Relaxed structures: Cu6GaSn

In Cu6GaSn, every Sn atom was replaced by Si, Ge or Pb. Each began in the structure of Cu6GaSn, and the atoms and the lattice relaxed within its symmetry.

Cu6GaGe (Pmm2), held on the lattice of Cu6GaSn, relaxed in PBEsol (VASP):
{"group": "Pmm2", "cell": {"a": 4.24, "b": 5.339, "c": 4.577}, "sites": [["Cu", "1b", 0, 0.5, 0.3314], ["Cu", "1c", 0.5, 0, 0.6671], ["Cu", "2g", 0, 0.2521, 0.8344], ["Cu", "2h", 0.5, 0.2491, 0.1648], ["Ga", "1d", 0.5, 0.5, 0.6739], ["Ge", "1a", 0, 0, 0.329]]}
